Relaxed structures: MgYPdAg

In MgYPdAg, every Ag atom was replaced by Cu, Rh or Au. Each began in the structure of MgYPdAg, and the atoms and the lattice relaxed within its symmetry.

MgYPdAg (F-43m), relaxed in SG4 (VASP):
{"group": "F-43m", "cell": {"a": 6.783}, "sites": [["Ag", "4d", 0.25, 0.25, 0.75], ["Mg", "4b", 0, 0, 0.5], ["Pd", "4c", 0.25, 0.25, 0.25], ["Y", "4a", 0, 0, 0]]}

MgYPdAg (F-43m), relaxed in MS2 (VASP):
{"group": "F-43m", "cell": {"a": 6.818}, "sites": [["Ag", "4d", 0.25, 0.25, 0.75], ["Mg", "4b", 0, 0, 0.5], ["Pd", "4c", 0.25, 0.25, 0.25], ["Y", "4a", 0, 0, 0]]}

MgYPdCu (F-43m), relaxed in SG4 (VASP):
{"group": "F-43m", "cell": {"a": 6.632}, "sites": [["Cu", "4d", 0.25, 0.25, 0.75], ["Mg", "4b", 0, 0, 0.5], ["Pd", "4c", 0.25, 0.25, 0.25], ["Y", "4a", 0, 0, 0]]}

MgYPdCu (F-43m), relaxed in MS2 (VASP):
{"group": "F-43m", "cell": {"a": 6.655}, "sites": [["Cu", "4d", 0.25, 0.25, 0.75], ["Mg", "4b", 0, 0, 0.5], ["Pd", "4c", 0.25, 0.25, 0.25], ["Y", "4a", 0, 0, 0]]}

MgYPdRh (F-43m), relaxed in SG4 (VASP):
{"group": "F-43m", "cell": {"a": 6.568}, "sites": [["Mg", "4b", 0, 0, 0.5], ["Pd", "4c", 0.25, 0.25, 0.25], ["Rh", "4d", 0.25, 0.25, 0.75], ["Y", "4a", 0, 0, 0]]}

MgYPdRh (F-43m), relaxed in MS2 (VASP):
{"group": "F-43m", "cell": {"a": 6.597}, "sites": [["Mg", "4b", 0, 0, 0.5], ["Pd", "4c", 0.25, 0.25, 0.25], ["Rh", "4d", 0.25, 0.25, 0.75], ["Y", "4a", 0, 0, 0]]}

MgYPdAu (F-43m), relaxed in SG4 (VASP):
{"group": "F-43m", "cell": {"a": 6.751}, "sites": [["Au", "4d", 0.25, 0.25, 0.75], ["Mg", "4b", 0, 0, 0.5], ["Pd", "4c", 0.25, 0.25, 0.25], ["Y", "4a", 0, 0, 0]]}

MgYPdAu (F-43m), relaxed in MS2 (VASP):
{"group": "F-43m", "cell": {"a": 6.779}, "sites": [["Au", "4d", 0.25, 0.25, 0.75], ["Mg", "4b", 0, 0, 0.5], ["Pd", "4c", 0.25, 0.25, 0.25], ["Y", "4a", 0, 0, 0]]}

MgYPdRh (F-43m), held on the lattice of MgYPdAg, relaxed in r2SCAN (our DFT code):
{"group": "F-43m", "cell": {"a": 6.842}, "sites": [["Mg", "4b", 0, 0, 0.5], ["Pd", "4c", 0.25, 0.25, 0.25], ["Rh", "4d", 0.25, 0.25, 0.75], ["Y", "4a", 0, 0, 0]]}

MgYPdRh (F-43m), held on the lattice of MgYPdAg, relaxed in PBEsol (our DFT code):
{"group": "F-43m", "cell": {"a": 6.779}, "sites": [["Mg", "4b", 0, 0, 0.5], ["Pd", "4c", 0.25, 0.25, 0.25], ["Rh", "4d", 0.25, 0.25, 0.75], ["Y", "4a", 0, 0, 0]]}

MgYPdRh (F-43m), held on the lattice of MgYPdAg, relaxed in SG4 (VASP):
{"group": "F-43m", "cell": {"a": 6.783}, "sites": [["Mg", "4b", 0, 0, 0.5], ["Pd", "4c", 0.25, 0.25, 0.25], ["Rh", "4d", 0.25, 0.25, 0.75], ["Y", "4a", 0, 0, 0]]}

MgYPdRh (F-43m), held on the lattice of MgYPdAg, relaxed in MS2 (VASP):
{"group": "F-43m", "cell": {"a": 6.818}, "sites": [["Mg", "4b", 0, 0, 0.5], ["Pd", "4c", 0.25, 0.25, 0.25], ["Rh", "4d", 0.25, 0.25, 0.75], ["Y", "4a", 0, 0, 0]]}
